Relaxed structures: ScInAl2N4

Films of ScInAl2N4 with (010) faces were cut to different thicknesses. Each has the bulk's composition, and bare surfaces. Indices refer to the conventional cell of the ordered crystal (C2/m). On the hexagonal axes of the simpler crystal in which Sc and In aren't told apart, (010) is of the type {11-20}. The in-plane lattice was held at the bulk's, and all atoms relaxed.

ScInAl2N4 (C2/m), relaxed in r2SCAN+rVV10:
{"group": "C2/m", "cell": {"a": 10.187, "b": 3.056, "c": 5.247, "beta": 99.8}, "sites": [["Al", "4i", 0.25, 0, 0.2505], ["In", "2b", 0, 0.5, 0], ["N", "4i", 0.1368, 0.5, 0.3848], ["N", "4i", 0.1409, 0, 0.878], ["Sc", "2c", 0, 0, 0.5]]}

The (010) surface of ScInAl2N4 (C2/m), 4.6 Å film, relaxed in r2SCAN:
24
Lattice="5.2566 -0.0031 0 -1.7331 10.0558 0 0 0 16.0585" pbc="T T F"
In 0 0 6.275
N -0.088 3.601 6.54
Sc 1.762 5.026 6.502
N 3.612 6.452 6.54
N 1.897 1.48 6.602
N 1.626 8.573 6.602
Al 3.557 2.495 6.729
Al -0.033 7.558 6.729
Sc 2.628 -0.002 8.029
N 4.432 1.32 8.029
Al 0.857 2.497 8.029
N 2.511 3.741 8.029
In -0.867 5.028 8.029
N 1.013 6.312 8.029
Al 2.667 7.556 8.029
N -0.908 8.732 8.029
Al 3.557 2.495 9.33
Al -0.033 7.558 9.33
N 1.897 1.48 9.457
N -0.088 3.601 9.518
N 3.612 6.452 9.518
N 1.626 8.573 9.457
Sc 1.762 5.026 9.557
In 0 0 9.783

The (010) surface of ScInAl2N4 (C2/m), 4.6 Å film, relaxed in PBEsol:
24
Lattice="5.2465 0 0 -1.7239 10.038 0 0 0 16.0585" pbc="T T F"
In 0 0 6.259
N -0.065 3.602 6.536
Sc 1.761 5.019 6.515
N 3.587 6.436 6.536
N 1.906 1.485 6.606
N 1.617 8.553 6.606
Al 3.565 2.49 6.722
Al -0.042 7.548 6.722
Sc 2.623 0 8.029
N 4.434 1.312 8.029
Al 0.869 2.49 8.029
N 2.513 3.746 8.029
In -0.862 5.019 8.029
N 1.009 6.292 8.029
Al 2.654 7.548 8.029
N -0.912 8.726 8.029
Al 3.565 2.49 9.337
Al -0.042 7.548 9.337
N 1.906 1.485 9.452
N -0.065 3.602 9.522
Sc 1.761 5.019 9.543
N 3.587 6.436 9.522
N 1.617 8.553 9.452
In 0 0 9.8

The (010) surface of ScInAl2N4 (C2/m), 4.6 Å film, relaxed in r2SCAN+rVV10:
24
Lattice="5.2475 -0.0026 0 -1.7291 10.0391 0 0 0 16.0585" pbc="T T F"
In 0 0 6.297
N -0.09 3.594 6.537
Sc 1.759 5.018 6.497
N 3.608 6.443 6.537
N 1.878 1.462 6.594
N 1.64 8.575 6.594
Al 3.541 2.495 6.724
Al -0.023 7.542 6.724
Sc 2.624 -0.001 8.029
N 4.413 1.32 8.029
Al 0.847 2.496 8.029
N 2.5 3.725 8.029
In -0.865 5.02 8.029
N 1.018 6.312 8.029
Al 2.672 7.541 8.029
N -0.895 8.717 8.029
Al 3.541 2.495 9.335
Al -0.023 7.542 9.335
N 1.878 1.462 9.464
N -0.09 3.594 9.522
N 3.608 6.443 9.522
N 1.64 8.575 9.464
Sc 1.759 5.018 9.562
In 0 0 9.762

The (010) surface of ScInAl2N4 (C2/m), 6.1 Å film, relaxed in r2SCAN:
32
Lattice="5.2566 -0.0031 0 -1.7331 10.0558 0 0 0 17.5878" pbc="T T F"
Sc 1.762 5.026 6.23
N -0.287 3.494 6.346
N 3.81 6.559 6.346
In 0 0 6.528
N 1.77 1.322 6.73
N 1.753 8.731 6.73
Al 3.403 2.454 6.856
Al 0.121 7.599 6.856
Al 0.714 2.601 7.651
N 2.37 3.774 7.667
In -0.867 5.028 7.742
N 1.154 6.279 7.667
Al 2.81 7.452 7.651
N 4.383 1.38 8.121
N -0.86 8.672 8.121
Sc 2.628 -0.002 8.16
Sc 1.762 5.026 9.428
N 0.007 3.644 9.467
N 3.517 6.408 9.467
In 0 0 9.846
N 2.02 1.251 9.921
Al 3.676 2.424 9.937
Al -0.153 7.629 9.937
N 1.503 8.802 9.921
Al 0.987 2.571 10.731
Al 2.536 7.482 10.731
N 2.62 3.703 10.858
N 0.904 6.35 10.858
In -0.867 5.028 11.06
N 4.677 1.531 11.242
N -1.153 8.522 11.242
Sc 2.628 -0.002 11.358

The (010) surface of ScInAl2N4 (C2/m), 6.1 Å film, relaxed in PBEsol:
32
Lattice="5.2465 0 0 -1.7239 10.038 0 0 0 17.5878" pbc="T T F"
Sc 1.761 5.019 6.264
N -0.253 3.5 6.352
N 3.776 6.538 6.352
In 0 0 6.519
N 1.775 1.321 6.721
N 1.748 8.717 6.721
Al 3.412 2.455 6.841
Al 0.11 7.583 6.841
Al 0.727 2.59 7.683
N 2.38 3.766 7.695
N 1.143 6.272 7.695
Al 2.796 7.448 7.683
In -0.862 5.019 7.752
Sc 2.623 0 8.147
N 4.378 1.377 8.121
N -0.855 8.661 8.121
Sc 1.761 5.019 9.441
N 0.007 3.642 9.466
N 3.516 6.396 9.466
In 0 0 9.835
N 2.005 1.253 9.892
Al 3.657 2.429 9.904
Al -0.135 7.609 9.904
N 1.518 8.785 9.892
Al 0.972 2.564 10.747
Al 2.55 7.474 10.747
N 2.61 3.698 10.867
N 0.913 6.34 10.867
In -0.862 5.019 11.069
N 4.638 1.519 11.236
N -1.115 8.519 11.236
Sc 2.623 0 11.324

The (010) surface of ScInAl2N4 (C2/m), 6.1 Å film, relaxed in r2SCAN+rVV10:
32
Lattice="5.2475 -0.0026 0 -1.7291 10.0391 0 0 0 17.5878" pbc="T T F"
Sc 1.759 5.018 6.241
N -0.274 3.496 6.353
N 3.793 6.541 6.353
In 0 0 6.52
N 1.771 1.321 6.722
N 1.747 8.715 6.722
Al 3.404 2.452 6.853
Al 0.114 7.584 6.853
Al 0.72 2.594 7.66
N 2.373 3.765 7.682
N 1.146 6.271 7.682
Al 2.798 7.442 7.66
In -0.865 5.02 7.757
N 4.38 1.377 8.118
N -0.862 8.659 8.118
Sc 2.624 -0.001 8.152
Sc 1.759 5.018 9.436
N 0.003 3.64 9.47
N 3.516 6.397 9.47
In 0 0 9.831
N 2.01 1.252 9.906
Al 3.663 2.423 9.928
Al -0.144 7.614 9.928
N 1.508 8.785 9.906
Al 0.979 2.564 10.735
Al 2.539 7.472 10.735
N 2.612 3.696 10.865
N 0.907 6.341 10.865
In -0.865 5.02 11.068
N 4.657 1.521 11.235
N -1.139 8.515 11.235
Sc 2.624 -0.001 11.347

The (010) surface of ScInAl2N4 (C2/m), 7.6 Å film, relaxed in r2SCAN:
40
Lattice="5.2566 -0.0031 0 -1.7331 10.0558 0 0 0 19.117" pbc="T T F"
In 0 0 6.321
N -0.093 3.582 6.519
Sc 1.762 5.026 6.483
N 3.617 6.471 6.519
N 1.828 1.413 6.602
N 1.696 8.64 6.602
Al 3.528 2.521 6.79
Al -0.005 7.532 6.79
Al 0.837 2.506 7.936
In -0.867 5.028 7.929
Al 2.686 7.546 7.936
Sc 2.628 -0.002 7.951
N 4.385 1.362 8.021
N 2.51 3.703 7.959
N 1.013 6.35 7.959
N -0.862 8.691 8.021
In 0 0 9.559
N 1.792 1.42 9.559
Al 3.492 2.473 9.559
N -0.05 3.613 9.559
Sc 1.762 5.026 9.559
N 3.574 6.44 9.559
Al 0.031 7.58 9.559
N 1.732 8.632 9.559
N 4.385 1.362 11.096
N -0.862 8.691 11.096
Sc 2.628 -0.002 11.166
Al 0.837 2.506 11.181
N 2.51 3.703 11.158
In -0.867 5.028 11.188
N 1.013 6.35 11.158
Al 2.686 7.546 11.181
Al 3.528 2.521 12.327
Al -0.005 7.532 12.327
N 1.828 1.413 12.515
N 1.696 8.64 12.515
N -0.093 3.582 12.598
Sc 1.762 5.026 12.634
N 3.617 6.471 12.598
In 0 0 12.796

The (010) surface of ScInAl2N4 (C2/m), 7.6 Å film, relaxed in PBEsol:
40
Lattice="5.2465 0 0 -1.7239 10.038 0 0 0 19.117" pbc="T T F"
In 0 0 6.311
N -0.075 3.584 6.514
Sc 1.761 5.019 6.504
N 3.597 6.454 6.514
N 1.838 1.421 6.603
N 1.684 8.617 6.603
Al 3.527 2.514 6.778
Al -0.005 7.524 6.778
Al 0.842 2.499 7.947
In -0.862 5.019 7.933
Al 2.68 7.539 7.947
Sc 2.623 0 7.95
N 4.382 1.358 8.023
N 2.511 3.703 7.971
N 1.012 6.335 7.971
N -0.86 8.68 8.023
In 0 0 9.559
N 1.794 1.414 9.559
Al 3.483 2.482 9.559
N -0.042 3.606 9.559
Sc 1.761 5.019 9.559
N 3.564 6.432 9.559
Al 0.04 7.556 9.559
N 1.729 8.623 9.559
N 4.382 1.358 11.094
N 2.511 3.703 11.146
N 1.012 6.335 11.146
N -0.86 8.68 11.094
Sc 2.623 0 11.167
Al 0.842 2.499 11.17
In -0.862 5.019 11.185
Al 2.68 7.539 11.17
Al 3.527 2.514 12.339
Al -0.005 7.524 12.339
N 1.838 1.421 12.514
N 1.684 8.617 12.514
N -0.075 3.584 12.603
Sc 1.761 5.019 12.613
N 3.597 6.454 12.603
In 0 0 12.806

The (010) surface of ScInAl2N4 (C2/m), 7.6 Å film, relaxed in r2SCAN+rVV10:
40
Lattice="5.2475 -0.0026 0 -1.7291 10.0391 0 0 0 19.117" pbc="T T F"
In 0 0 6.328
N -0.091 3.578 6.521
Sc 1.759 5.018 6.485
N 3.609 6.458 6.521
N 1.823 1.409 6.603
N 1.695 8.627 6.603
Al 3.522 2.516 6.789
Al -0.003 7.521 6.789
Al 0.836 2.502 7.941
In -0.865 5.02 7.933
Al 2.682 7.534 7.941
Sc 2.624 -0.001 7.955
N 4.378 1.36 8.023
N 2.508 3.696 7.964
N 1.011 6.341 7.964
N -0.86 8.677 8.023
In 0 0 9.559
N 1.788 1.417 9.559
Al 3.484 2.472 9.559
N -0.048 3.606 9.559
Sc 1.759 5.018 9.559
N 3.567 6.43 9.559
Al 0.034 7.564 9.559
N 1.731 8.62 9.559
N 4.378 1.36 11.094
N -0.86 8.677 11.094
Sc 2.624 -0.001 11.162
Al 0.836 2.502 11.176
N 2.508 3.696 11.153
In -0.865 5.02 11.184
N 1.011 6.341 11.153
Al 2.682 7.534 11.176
Al 3.522 2.516 12.328
Al -0.003 7.521 12.328
N 1.823 1.409 12.514
N 1.695 8.627 12.514
N -0.091 3.578 12.596
Sc 1.759 5.018 12.632
N 3.609 6.458 12.596
In 0 0 12.789
